Trigonal YZnFeO4 from first principles

YZnFeO4 was derived from LuZnFeO4 (R3m) by replacing Lu by Y.

How was it computed?
Structure relaxed by PBEsol in the program VASP. Also run on that structure: r2SCAN (VASP). Relaxed separately: the machine-learned potential PET-OMat-S.

Computing times, on virtual CPUs of a shared server
Method | k-points | One run
PBEsol (VASP) | 14×14×14 | 3 min on 16 CPUs
r2SCAN (VASP) | 14×14×14 | 17 min on 8 CPUs
PET-OMat-S | n/a | under 1 s on 1 CPU
One run is the wall time to compute the 7-atom cell from scratch, at fixed geometry with those k-points, plus any analysis of its bands, orbitals and charges, which differs between methods.

The density of states is a broadened average over interpolated bands, and can be 20% or more from the value at the Fermi level itself. PBEsol often misses the gap of magnetic compounds like this one. The spins were started parallel, and another order may lie lower.

Where are the atoms?
The crystal is trigonal, R3m (No. 160, hexagonal axes), with a = 3.478 Å, c = 24.419 Å. Its sites are O 3a (0, 0, 0.1212), 3a (0, 0, 0.8655), 3a (0, 0, 0.2952), 3a (0, 0, 0.7118); Fe 3a (0, 0, 0.7877); Zn 3a (0, 0, 0.2149); Y 3a (0, 0, 0.0038).

What does the calculation predict?
Formation energy (eV/atom): PBEsol gives −2.143
Spin moment per atom (μB): PBEsol gives 0.56, r2SCAN gives 0.70
Volume per atom (Å³): PBEsol gives 12.18, PET-OMat-S gives 12.90
Bulk modulus (GPa): PET-OMat-S gives 144
Density of states at E_F (states/eV per atom): PBEsol gives 0.53, r2SCAN gives 0.19

It has no band gap in PBEsol, and the states at the Fermi level are mainly Fe d and O p.

What is known of its stability?
At 0 K, PET-OMat-S finds a vibration that is very soft or unstable.